Relaxed structures: ZnO

One point defect at a time was put into ZnO: O vacancy; Zn vacancy; H interstitial. The perfect cell has 32 atoms. Its lattice was held, and the atoms relaxed.

A neutral O vacancy in ZnO (F-43m), 32-atom cell, relaxed in PBE:
{"group": "I-43m", "cell": {"a": 9.236}, "sites": [["O", "6b", 0, 0, 0.5], ["O", "24g", 0.0016, 0.2468, 0.2468], ["Zn", "8c", 0.1136, 0.1136, 0.1136], ["Zn", "24g", 0.1251, 0.3739, 0.3739]]}

A neutral Zn vacancy in ZnO (F-43m), 32-atom cell, spin-polarized, relaxed in PBE:
{"group": "I-43m", "cell": {"a": 9.236}, "sites": [["O", "8c", 0.138, 0.138, 0.862], ["O", "24g", 0.1243, 0.3755, 0.6245], ["Zn", "6b", 0, 0, 0.5], ["Zn", "24g", 0.0004, 0.2477, 0.2477]]}

A neutral H interstitial in ZnO (F-43m), 32-atom cell, relaxed in PBE:
{"group": "R3m", "cell": {"a": 13.062, "c": 7.999}, "sites": [["H", "3a", 0, 0, 0.927], ["O", "3a", 0, 0, 0.8035], ["O", "9b", 0.0001, 0.5, 0.7493], ["O", "9b", 0.0837, 0.1674, 0.4188], ["O", "9b", 0.166, 0.083, 0.0843], ["O", "18c", 0.0012, 0.2526, 0.7482], ["Zn", "3a", 0, 0, 0.4672], ["Zn", "9b", 0.0845, 0.1689, 0.1664], ["Zn", "9b", 0.1668, 0.3336, 0.8342], ["Zn", "9b", 0.1848, 0.0924, 0.8352], ["Zn", "18c", 0.0841, 0.4156, 0.1661]]}
